Crystal record: BaMg2GaO4F (I4/mcm)

BaMg2GaO4F was derived from BaSr2GaO4F (I4/mcm) by replacing Sr by Mg.

HSE06: hybrid DFT (VASP), gave the structure
r2SCAN: meta-GGA DFT (VASP), relaxed for itself
SevenNet-l3i5+D3(BJ): machine-learned potential, relaxed for itself
SCAN: meta-GGA DFT (GPAW), at the HSE06 geometry

Computing times, on virtual CPUs of a shared AMD EPYC server
Method | k-points | One run
HSE06 (VASP) | 2×2×2 | not given
r2SCAN (VASP) | 4×4×4 | not given
SCAN (GPAW) | 4×4×4 | 14 min on 8 CPUs
HLE17 (VASP) | 4×4×4 | not given
DD-PBE0 (VASP) | 2×2×2 | not given
HSE06+BSE (VASP) | 4×4×4 | not given
SevenNet-l3i5+D3(BJ) | n/a | 1 s on 1 CPU
One run is the wall time to compute the 18-atom cell from scratch, at fixed geometry with those k-points, plus any analysis of its bands, orbitals and charges, which differs between methods. One run of DD-PBE0 (VASP) leaves out the run for its permittivity. Semilocal runs correct the energies, forces and stresses of HSE06 (VASP) for a coarse k-mesh, and a single run's time leaves them out. The time of a method with +BSE in its name includes its semilocal bands and screening, but not the run whose gap it borrows.

A machine-learned potential finds that this structure, once disturbed, distorts and gains at least 18 meV per atom. The HSE06 k-mesh is coarse, which can put its gap about 0.1 eV off.

The crystal is tetragonal, I4/mcm (No. 140), with a = 6.301 Å, c = 10.699 Å. Its sites are O 16l (0.147, 0.353, 0.1279); F 4c (0, 0, 0); Ga 4b (0, 1/2, 1/4); Mg 8h (0.327, 0.173, 0); Ba 4a (0, 0, 1/4).

Method | Band gap (eV) | Formation energy (eV/atom) | Volume per atom (Å³) | Harmonic-mean electron mass (m_e)
HSE06 | 4.91 | −2.550 | 11.80 | n/a
r2SCAN | 3.91 | −2.722 | 11.82 | 0.359
SevenNet-l3i5+D3(BJ) | n/a | −2.526 | 11.99 | n/a
SCAN | 3.95 | n/a | n/a | n/a

In HSE06 the gap is indirect. Excitons were added by the Bethe-Salpeter equation (HSE06+BSE, in VASP), on r2SCAN bands moved rigidly to the gap of HSE06. The equation's k-mesh and limited bands can put its refractive index 5% off, or 10% near the absorption edge. HSE06's gap is often 1 to 3 eV too narrow in a wide-gap crystal, and about 1 eV in a thin film, which puts the excitons too low by as much, and an index up to 15% too high. In HSE06+BSE, the mean refractive index at 589 nm is 1.93.

At 0 K, SevenNet-l3i5+D3(BJ) finds it unstable, with imaginary vibration at the zone centre (down to 135i cm⁻¹).